Relaxed structures: CuMo8

A uniaxial stress strained CuMo8 along [110]. Positive strain is tensile. The atoms and the rest of the lattice relaxed, so that the only stress is the imposed one.

CuMo8 (I4/mmm), relaxed in MS0 (VASP):
{"group": "I4/mmm", "cell": {"a": 9.332, "c": 3.141}, "sites": [["Cu", "2a", 0, 0, 0], ["Mo", "8h", 0.1669, 0.1669, 0.5], ["Mo", "8i", 0, 0.3299, 0]]}

CuMo8 (I4/mmm), +0.5% uniaxial strain along [110], relaxed in r2SCAN (our DFT code):
{"group": "Fmmm", "cell": {"a": 3.144, "b": 13.192, "c": 13.292}, "sites": [["Cu", "4a", 0, 0, 0], ["Mo", "8h", 0, 0.1674, 0.5], ["Mo", "8i", 0, 0, 0.3329], ["Mo", "16m", 0, 0.1649, 0.165]]}

CuMo8 (I4/mmm), +0.5% uniaxial strain along [110], relaxed in PBEsol (our DFT code):
{"group": "Fmmm", "cell": {"a": 3.124, "b": 13.107, "c": 13.203}, "sites": [["Cu", "4a", 0, 0, 0], ["Mo", "8h", 0, 0.1671, 0.5], ["Mo", "8i", 0, 0, 0.3331], ["Mo", "16m", 0, 0.1649, 0.165]]}

CuMo8 (I4/mmm), +0.5% uniaxial strain along [110], relaxed in MS0 (VASP):
{"group": "Fmmm", "cell": {"a": 3.138, "b": 13.167, "c": 13.264}, "sites": [["Cu", "4a", 0, 0, 0], ["Mo", "8h", 0, 0.1671, 0.5], ["Mo", "8i", 0, 0, 0.3331], ["Mo", "16m", 0, 0.1649, 0.165]]}

CuMo8 (I4/mmm), +0.5% uniaxial strain along [110], relaxed in HSE06 (our DFT code):
{"group": "Fmmm", "cell": {"a": 3.124, "b": 13.151, "c": 13.259}, "sites": [["Cu", "4a", 0, 0, 0], ["Mo", "8h", 0, 0.1684, 0.5], ["Mo", "8i", 0, 0, 0.332], ["Mo", "16m", 0, 0.1652, 0.1653]]}

CuMo8 (I4/mmm), +1% uniaxial strain along [110], relaxed in r2SCAN (our DFT code):
{"group": "Fmmm", "cell": {"a": 3.141, "b": 13.159, "c": 13.358}, "sites": [["Cu", "4a", 0, 0, 0], ["Mo", "8h", 0, 0.1676, 0.5], ["Mo", "8i", 0, 0, 0.3329], ["Mo", "16m", 0, 0.1649, 0.165]]}

CuMo8 (I4/mmm), +1% uniaxial strain along [110], relaxed in PBEsol (our DFT code):
{"group": "Fmmm", "cell": {"a": 3.12, "b": 13.077, "c": 13.269}, "sites": [["Cu", "4a", 0, 0, 0], ["Mo", "8h", 0, 0.1673, 0.5], ["Mo", "8i", 0, 0, 0.3331], ["Mo", "16m", 0, 0.1649, 0.165]]}

CuMo8 (I4/mmm), +1% uniaxial strain along [110], relaxed in MS0 (VASP):
{"group": "Fmmm", "cell": {"a": 3.134, "b": 13.137, "c": 13.33}, "sites": [["Cu", "4a", 0, 0, 0], ["Mo", "8h", 0, 0.1673, 0.5], ["Mo", "8i", 0, 0, 0.3331], ["Mo", "16m", 0, 0.1649, 0.165]]}

CuMo8 (I4/mmm), +1% uniaxial strain along [110], relaxed in HSE06 (our DFT code):
{"group": "Fmmm", "cell": {"a": 3.121, "b": 13.113, "c": 13.325}, "sites": [["Cu", "4a", 0, 0, 0], ["Mo", "8h", 0, 0.1686, 0.5], ["Mo", "8i", 0, 0, 0.3321], ["Mo", "16m", 0, 0.1651, 0.1653]]}

CuMo8 (I4/mmm), +1.5% uniaxial strain along [110], relaxed in r2SCAN (our DFT code):
{"group": "Fmmm", "cell": {"a": 3.138, "b": 13.127, "c": 13.424}, "sites": [["Cu", "4a", 0, 0, 0], ["Mo", "8h", 0, 0.1678, 0.5], ["Mo", "8i", 0, 0, 0.333], ["Mo", "16m", 0, 0.1649, 0.165]]}

CuMo8 (I4/mmm), +1.5% uniaxial strain along [110], relaxed in PBEsol (our DFT code):
{"group": "Fmmm", "cell": {"a": 3.117, "b": 13.048, "c": 13.334}, "sites": [["Cu", "4a", 0, 0, 0], ["Mo", "8h", 0, 0.1675, 0.5], ["Mo", "8i", 0, 0, 0.3331], ["Mo", "16m", 0, 0.165, 0.165]]}

CuMo8 (I4/mmm), +1.5% uniaxial strain along [110], relaxed in MS0 (VASP):
{"group": "Fmmm", "cell": {"a": 3.131, "b": 13.107, "c": 13.396}, "sites": [["Cu", "4a", 0, 0, 0], ["Mo", "8h", 0, 0.1675, 0.5], ["Mo", "8i", 0, 0, 0.3332], ["Mo", "16m", 0, 0.1649, 0.165]]}

CuMo8 (I4/mmm), +1.5% uniaxial strain along [110], relaxed in HSE06 (our DFT code):
{"group": "Fmmm", "cell": {"a": 3.119, "b": 13.078, "c": 13.391}, "sites": [["Cu", "4a", 0, 0, 0], ["Mo", "8h", 0, 0.1688, 0.5], ["Mo", "8i", 0, 0, 0.3322], ["Mo", "16m", 0, 0.1651, 0.1653]]}

CuMo8 (I4/mmm), +1.5% uniaxial strain along [110], other dimensions held, relaxed in r2SCAN (our DFT code):
{"group": "Fmmm", "cell": {"a": 3.147, "b": 13.226, "c": 13.424}, "sites": [["Cu", "4a", 0, 0, 0], ["Mo", "8h", 0, 0.1679, 0.5], ["Mo", "8i", 0, 0, 0.3327], ["Mo", "16m", 0, 0.1649, 0.1651]]}

CuMo8 (I4/mmm), +1.5% uniaxial strain along [110], other dimensions held, relaxed in PBEsol (our DFT code):
{"group": "Fmmm", "cell": {"a": 3.127, "b": 13.137, "c": 13.334}, "sites": [["Cu", "4a", 0, 0, 0], ["Mo", "8h", 0, 0.1676, 0.5], ["Mo", "8i", 0, 0, 0.3328], ["Mo", "16m", 0, 0.165, 0.165]]}

CuMo8 (I4/mmm), +1.5% uniaxial strain along [110], other dimensions held, relaxed in MS0 (VASP):
{"group": "Fmmm", "cell": {"a": 3.141, "b": 13.198, "c": 13.396}, "sites": [["Cu", "4a", 0, 0, 0], ["Mo", "8h", 0, 0.1676, 0.5], ["Mo", "8i", 0, 0, 0.3329], ["Mo", "16m", 0, 0.165, 0.165]]}

CuMo8 (I4/mmm), +1.5% uniaxial strain along [110], other dimensions held, relaxed in HSE06 (our DFT code):
{"group": "Fmmm", "cell": {"a": 3.126, "b": 13.193, "c": 13.391}, "sites": [["Cu", "4a", 0, 0, 0], ["Mo", "8h", 0, 0.169, 0.5], ["Mo", "8i", 0, 0, 0.3317], ["Mo", "16m", 0, 0.1652, 0.1654]]}
